Trigonal Sc3Al2InAs6 from first principles

This crystal was derived from ScInN2 (P3m1; itself made from InN by substitution) by replacing N by As, then replacing 66.7% of the In by Al in an ordered pattern.

Method
PBEsol: plane-wave DFT (VASP), gave the structure
mBJ: DFT with a model potential (VASP), at the PBEsol geometry
MACE-MPA-0+D3(BJ): machine-learned potential, relaxed for itself

Computing times, on virtual CPUs of a shared server
Method | k-points | One run
PBEsol (VASP) | 4×4×4 | 3.4 min on 1 CPU
mBJ (VASP) | 4×4×4 | 18 min on 2 CPUs
MACE-MPA-0+D3(BJ) | n/a | under 1 s on 1 CPU
One run is the wall time to compute the 12-atom cell from scratch, at fixed geometry with those k-points, plus any analysis of its bands, orbitals and charges, which differs between methods.

Structure
The crystal is trigonal (R3). Its primitive cell in fractional coordinates:
a, b, c = 7.282, 7.282, 8.044 Å; α, β, γ = 63.09°, 90°, 120°
As 0.707 0.391 0.8858
As 0.0566 0.0969 0.8858
As 0.3506 0.7405 0.8858
As 0.5382 0.4098 0.3853
As 0.8766 0.0865 0.3703
As 0.2135 0.7604 0.3594
Sc 0.839 0.6696 0.4984
Sc 0.1653 0.3376 0.4984
Sc 0.4973 0.996 0.4984
In 0.667 0.6673 0.9991
Al 0.9961 0.3255 0.0117
Al 0.3328 0.9989 0.0016

Stability
At 0 K, MACE-MPA-0+D3(BJ) finds no imaginary vibration at the zone centre. Its PBEsol energy of mixing from ScInAs2 and ScAlAs2 in the P3m1 structure is −3 meV/atom.

Properties
Property | PBEsol | mBJ | MACE-MPA-0+D3(BJ)
Band gap (eV) | 1.40 | 1.98 | n/a
Formation energy (eV/atom) | −0.543 | n/a | −0.501
Volume per atom (Å³) | 26.24 | n/a | 26.50
Bulk modulus (GPa) | n/a | n/a | 62

In PBEsol the valence edge is mainly As p.